Crystal record: Ba2Br5 (Ibam)

Ba2Br5 was modelled from Ba2F5 (Ibam) by replacing F by Br.

r2SCAN: meta-GGA DFT, gave the structure
HSE06: hybrid DFT, relaxed for itself
PBEsol: plane-wave DFT, relaxed for itself
PET-MAD-S 1.6: machine-learned potential, relaxed for itself

Computing times, on virtual CPUs of a shared AMD EPYC server
Method | k-points | One run
r2SCAN | 6×6×6 | 2.3 min on 2 CPUs
PBEsol | 6×6×6 | 1.9 min on 1 CPU
r2SCAN+SOC | 6×6×6 | 1.9 min on 4 CPUs
HSE06 | 6×6×6 | 73 s on 16 CPUs
HSE12 | 6×6×6 | 67 s on 16 CPUs
PET-MAD-S 1.6 | n/a | under 1 s on 1 CPU
One run is the wall time to compute the 14-atom cell from scratch, at fixed geometry with those k-points, plus any analysis of its bands, orbitals and charges, which differs between methods.

The formation energy's elemental references include the Br2 molecule. HSE06 tends to make a metal's bands too wide and its moments too large, so a GGA is often nearer to measurement. The density of states is a broadened average over interpolated bands, and can be 20% or more from the value at the Fermi level itself.

{"space_group": "Ibam (No. 72)", "abc_angstrom": [8.666, 17.034, 6.29], "angles": [90, 90, 90], "sites": [["Br", "4a", 0, 0, 0.25], ["Br", "8g", 0, 0.231, 0.25], ["Br", "8j", 0.1455, 0.4207, 0], ["Ba", "8j", 0.2719, 0.1155, 0]]}

Property | r2SCAN | HSE06 | PBEsol | PET-MAD-S 1.6
Formation energy (eV/atom) | −2.262 | −2.055 | −2.057 | −2.302
Volume per atom (Å³) | 33.16 | 33.32 | 31.29 | 32.91
Bulk modulus (GPa) | n/a | n/a | 30 | 28
Density of states within 0.4 eV of E_F (states/eV per atom) | 0.20 | 0.16 | 0.18 | n/a
Shear modulus (GPa) | n/a | n/a | 15 | 15
Debye temperature from elasticity (K) | n/a | n/a | 179 | 181
Highest phonon at Γ (cm⁻¹) | 152 | n/a | 156 | 164

It has no band gap in r2SCAN, and the states at the Fermi level are mainly Br p. It has none in HSE06 or HSE12 either.

At 0 K, r2SCAN finds no imaginary vibration at the zone centre.